Relaxed structures: Ti2VFe

In Ti2VFe, one V atom in 8 was replaced by Mn or Ta. All runs used one cell of 32 atoms, in which the atoms and the lattice relaxed.

Ti2VFe (P4/mmm), relaxed in r2SCAN:
{"group": "P4/mmm", "cell": {"a": 2.945, "c": 6.411}, "sites": [["Fe", "1d", 0.5, 0.5, 0.5], ["Ti", "2g", 0, 0, 0.2714], ["V", "1c", 0.5, 0.5, 0]]}

Ti2VFe (P4/mmm), relaxed in HSE06:
{"group": "P4/mmm", "cell": {"a": 2.915, "c": 6.535}, "sites": [["Fe", "1d", 0.5, 0.5, 0.5], ["Ti", "2g", 0, 0, 0.2756], ["V", "1c", 0.5, 0.5, 0]]}

Ti2VFe (P4/mmm), relaxed in HISS:
{"group": "P4/mmm", "cell": {"a": 2.909, "c": 6.541}, "sites": [["Fe", "1d", 0.5, 0.5, 0.5], ["Ti", "2g", 0, 0, 0.2762], ["V", "1c", 0.5, 0.5, 0]]}

Mn substituting for V in Ti2VFe (P4/mmm), 1 in 8, relaxed in r2SCAN:
{"group": "I4/mmm", "cell": {"a": 8.361, "c": 12.606}, "sites": [["Fe", "4d", 0, 0.5, 0.25], ["Fe", "4e", 0, 0, 0.2414], ["Fe", "8f", 0.25, 0.25, 0.25], ["Mn", "2a", 0, 0, 0], ["Ti", "16n", 0, 0.2475, 0.1244], ["Ti", "16n", 0, 0.251, 0.3574], ["V", "2b", 0, 0, 0.5], ["V", "4c", 0, 0.5, 0], ["V", "8h", 0.2304, 0.2304, 0.5]]}

Mn substituting for V in Ti2VFe (P4/mmm), 1 in 8, relaxed in PBEsol:
{"group": "I4/mmm", "cell": {"a": 8.308, "c": 12.429}, "sites": [["Fe", "4d", 0, 0.5, 0.25], ["Fe", "4e", 0, 0, 0.2421], ["Fe", "8f", 0.25, 0.25, 0.25], ["Mn", "2a", 0, 0, 0], ["Ti", "16n", 0, 0.2476, 0.1246], ["Ti", "16n", 0, 0.2508, 0.3592], ["V", "2b", 0, 0, 0.5], ["V", "4c", 0, 0.5, 0], ["V", "8h", 0.2333, 0.2333, 0.5]]}

Mn substituting for V in Ti2VFe (P4/mmm), 1 in 8, relaxed in HSE06:
{"group": "I4/mmm", "cell": {"a": 8.302, "c": 12.747}, "sites": [["Fe", "4d", 0, 0.5, 0.25], ["Fe", "4e", 0, 0, 0.2406], ["Fe", "8f", 0.25, 0.25, 0.25], ["Mn", "2a", 0, 0, 0], ["Ti", "16n", 0, 0.248, 0.1239], ["Ti", "16n", 0, 0.2509, 0.3544], ["V", "2b", 0, 0, 0.5], ["V", "4c", 0, 0.5, 0], ["V", "8h", 0.2281, 0.2281, 0.5]]}

Ta substituting for V in Ti2VFe (P4/mmm), 1 in 8, relaxed in r2SCAN:
{"group": "I4/mmm", "cell": {"a": 8.344, "c": 12.933}, "sites": [["Fe", "4d", 0, 0.5, 0.25], ["Fe", "4e", 0, 0, 0.2556], ["Fe", "8f", 0.25, 0.25, 0.25], ["Ta", "2a", 0, 0, 0], ["Ti", "16n", 0, 0.2502, 0.3699], ["Ti", "16n", 0, 0.2525, 0.1433], ["V", "2b", 0, 0, 0.5], ["V", "4c", 0, 0.5, 0], ["V", "8h", 0.2391, 0.2391, 0]]}

Ta substituting for V in Ti2VFe (P4/mmm), 1 in 8, relaxed in PBEsol:
{"group": "I4/mmm", "cell": {"a": 8.301, "c": 12.701}, "sites": [["Fe", "4d", 0, 0.5, 0.25], ["Fe", "4e", 0, 0, 0.2553], ["Fe", "8f", 0.25, 0.25, 0.25], ["Ta", "2a", 0, 0, 0], ["Ti", "16n", 0, 0.2499, 0.3706], ["Ti", "16n", 0, 0.2528, 0.1416], ["V", "2b", 0, 0, 0.5], ["V", "4c", 0, 0.5, 0], ["V", "8h", 0.2416, 0.2416, 0]]}

Ta substituting for V in Ti2VFe (P4/mmm), 1 in 8, relaxed in HSE06:
{"group": "I4/mmm", "cell": {"a": 8.299, "c": 13.048}, "sites": [["Fe", "4d", 0, 0.5, 0.25], ["Fe", "4e", 0, 0, 0.2555], ["Fe", "8f", 0.25, 0.25, 0.25], ["Ta", "2a", 0, 0, 0], ["Ti", "16n", 0, 0.2502, 0.3694], ["Ti", "16n", 0, 0.2524, 0.1448], ["V", "2b", 0, 0, 0.5], ["V", "4c", 0, 0.5, 0], ["V", "8h", 0.2363, 0.2363, 0]]}

Ta substituting for V in Ti2VFe (P4/mmm), 1 in 8, relaxed in HISS:
{"group": "I4/mmm", "cell": {"a": 8.288, "c": 13.049}, "sites": [["Fe", "4d", 0, 0.5, 0.25], ["Fe", "4e", 0, 0, 0.2549], ["Fe", "8f", 0.25, 0.25, 0.25], ["Ta", "2a", 0, 0, 0], ["Ti", "16n", 0, 0.2502, 0.3691], ["Ti", "16n", 0, 0.2524, 0.145], ["V", "2b", 0, 0, 0.5], ["V", "4c", 0, 0.5, 0], ["V", "8h", 0.2359, 0.2359, 0]]}
